Sc3PSe2 (C2/c)

This crystal was derived from Sc3AsS2 (Immm) by replacing As by P, then rearranging the S and P atoms into a pattern of space group C2/c, then replacing S by Se.

How was it computed?
We optimised the atoms and lattice with plane-wave r2SCAN in VASP, keeping the symmetry. For comparison we relaxed it with PBEsol (VASP) and the machine-learned potential MACE-MPA-0.

Computing times, on virtual CPUs of a shared Intel Xeon server
Method | k-points | One run
r2SCAN (VASP) | 6×6×6 | 4.3 min on 8 CPUs
PBEsol (VASP) | 6×6×6 | 3.9 min on 4 CPUs
MACE-MPA-0 | n/a | under 1 s on 1 CPU
One run is the wall time to compute the 12-atom cell from scratch, at fixed geometry with those k-points, plus any analysis of its bands, orbitals and charges, which differs between methods.

The formation energy's elemental references include orthorhombic P. The density of states is a broadened average over interpolated bands, and can be 20% or more from the value at the Fermi level itself.

What does the calculation predict?
Property | Method and value
Formation energy (eV/atom) | r2SCAN gives −1.851, PBEsol gives −1.698, MACE-MPA-0 gives −1.638
Volume per atom (Å³) | r2SCAN gives 19.94, PBEsol gives 19.20, MACE-MPA-0 gives 19.88
Bulk modulus (GPa) | MACE-MPA-0 gives 75
Density of states within 0.4 eV of E_F (states/eV per atom) | r2SCAN gives 0.44, PBEsol gives 0.43

It has no band gap in r2SCAN, and the states at the Fermi level are mainly Sc d.

What is known of its stability?
At 0 K, MACE-MPA-0 finds no imaginary vibration at the zone centre.

Where are the atoms?
data_Sc3PSe2
_symmetry_space_group_name_H-M 'C2/c'
_symmetry_Int_Tables_number 15
_cell_length_a 6.683
_cell_length_b 11.483
_cell_length_c 6.628
_cell_angle_alpha 90
_cell_angle_beta 109.8
_cell_angle_gamma 90
loop_
_atom_site_label
_atom_site_fract_x
_atom_site_fract_y
_atom_site_fract_z
Se1 0 0.2454 0.25
Se2 0 0.0822 0.75
P1 0 0.5876 0.25
Sc1 0.2766 0.0749 0.5001
Sc2 0.25 0.25 0